Crystal record: Cd4ZnSTe4 (R3m)

The starting structure is that of CdTe (F-43m), with 1/5 of the Cd replaced by Zn and 1/5 of the Te replaced by S in one ordered arrangement.

How was it computed?
r2SCAN: meta-GGA DFT (our DFT code), gave the structure
G0W0@r2SCAN: many-body GW (VASP), at the r2SCAN geometry
PBEsol: plane-wave DFT (our DFT code), relaxed for itself

Computing times, on virtual CPUs of a shared AMD EPYC server
Method | k-points | One run
r2SCAN (our DFT code) | 6×6×6 | 2.6 min on 1 CPU
PBEsol (our DFT code) | 6×6×6 | 1.7 min on 1 CPU
OFR2 (VASP) | 6×6×6 | not given
r2SCAN+SOC (our DFT code) | 6×6×6 | 98 s on 12 CPUs
HISS (our DFT code) | 4×4×4 | 99 s on 4 CPUs
HSE06 (our DFT code) | 4×4×4 | 2.2 min on 4 CPUs
G0W0@r2SCAN (VASP) | 3×3×3 | not given
One run is the wall time to compute the 10-atom cell from scratch, at fixed geometry with those k-points, plus any analysis of its bands, orbitals and charges, which differs between methods. Semilocal runs correct the energies, forces and stresses of HISS (our DFT code) and HSE06 (our DFT code) for a coarse k-mesh, and a single run's time leaves them out.

The G0W0@r2SCAN gap is rough, as its basis and k-mesh aren't fully converged. Spin-orbit coupling is left out of the properties listed below, though the crystal holds Te. The formation energy's elemental references include the S8 molecule.

What does the calculation predict?
Property | Method and value
Band gap (eV) | r2SCAN gives 0.77, G0W0@r2SCAN gives 1.24, PBEsol gives 0.30
Formation energy (eV/atom) | r2SCAN gives −0.582, PBEsol gives −0.404
Volume per atom (Å³) | r2SCAN gives 31.81, PBEsol gives 30.89
Bulk modulus (GPa) | r2SCAN gives 44, PBEsol gives 45

In r2SCAN the gap is direct; the valence edge is mainly Te p.

What is known of its stability?
At 0 K, PBEsol finds no imaginary vibration at the zone centre.

Where are the atoms?
The crystal is trigonal (R3m). Its primitive cell in POSCAR format:
Cd4ZnSTe4
1.0
2.2375 3.8755 0
-2.2375 3.8755 0
0 -2.5837 18.3391
S Zn Cd Te
1 1 4 4
Direct
0.4523 0.4523 0.357
0.1971 0.1971 0.5913
0.0021 0.0021 0.0062
0.4061 0.4061 0.2184
0.7976 0.7976 0.3927
0.5979 0.5979 0.7938
0.0533 0.0533 0.1599
0.8492 0.8492 0.5477
0.2452 0.2452 0.7356
0.6492 0.6492 0.9476